Relaxed structures: IrO2

In IrO2, a fraction x of the Ir atoms was replaced by W. Every composition used one cell of 12 atoms with 4 of these sites, and the atoms and the lattice relaxed.

Ir3WO8 (Immm), spin-polarized, relaxed in TM (VASP) (doubtful):
{"group": "Immm", "cell": {"a": 6.345, "b": 6.429, "c": 6.495}, "sites": [["Ir", "2b", 0, 0.5, 0.5], ["Ir", "4f", 0.2488, 0, 0.5], ["O", "4g", 0, 0.305, 0], ["O", "4h", 0, 0.1928, 0.5], ["O", "8m", 0.2399, 0, 0.1904], ["W", "2a", 0, 0, 0]]}

IrWO4 (I41md), spin-polarized, relaxed in r2SCAN (our DFT code):
{"group": "I4_1md", "cell": {"a": 6.472, "c": 6.34}, "sites": [["Ir", "4a", 0, 0, 0.2506], ["O", "8b", 0, 0.1897, 0.5061], ["O", "8b", 0, 0.1973, 0.9968], ["W", "4a", 0, 0, 0.7436]]}

IrWO4 (I41md), spin-polarized, relaxed in PBEsol (our DFT code):
{"group": "I4_1md", "cell": {"a": 6.488, "c": 6.254}, "sites": [["Ir", "4a", 0, 0, 0.2508], ["O", "8b", 0, 0.1928, 0.5077], ["O", "8b", 0, 0.195, 0.9945], ["W", "4a", 0, 0, 0.7448]]}

IrWO4 (I41md), spin-polarized, relaxed in TM (VASP) (doubtful):
{"group": "I4_1md", "cell": {"a": 6.511, "c": 6.359}, "sites": [["Ir", "4a", 0, 0, 0.2508], ["O", "8b", 0, 0.1904, 0.5092], ["O", "8b", 0, 0.1941, 0.9937], ["W", "4a", 0, 0, 0.7434]]}

IrWO4 (I41md), spin-polarized, relaxed in HISS (our DFT code):
{"group": "I4_1md", "cell": {"a": 6.446, "c": 6.292}, "sites": [["Ir", "4a", 0, 0, 0.2511], ["O", "8b", 0, 0.1888, 0.5065], ["O", "8b", 0, 0.1999, 0.9974], ["W", "4a", 0, 0, 0.7411]]}

IrW3O8 (Immm), unstable to distortion according to a learned potential, relaxed in TM (VASP):
{"group": "Immm", "cell": {"a": 5.588, "b": 6.942, "c": 6.982}, "sites": [["Ir", "2b", 0, 0.5, 0.5], ["O", "4i", 0, 0, 0.293], ["O", "4j", 0, 0.5, 0.219], ["O", "8n", 0.2353, 0.2146, 0], ["W", "2a", 0, 0, 0], ["W", "4f", 0.2275, 0.5, 0]]}

WO2 (P42/mnm), relaxed in HISS (our DFT code):
{"group": "P4_2/mnm", "cell": {"a": 4.951, "c": 2.634}, "sites": [["O", "4f", 0.2212, 0.7788, 0.5], ["W", "2a", 0, 0, 0]]}
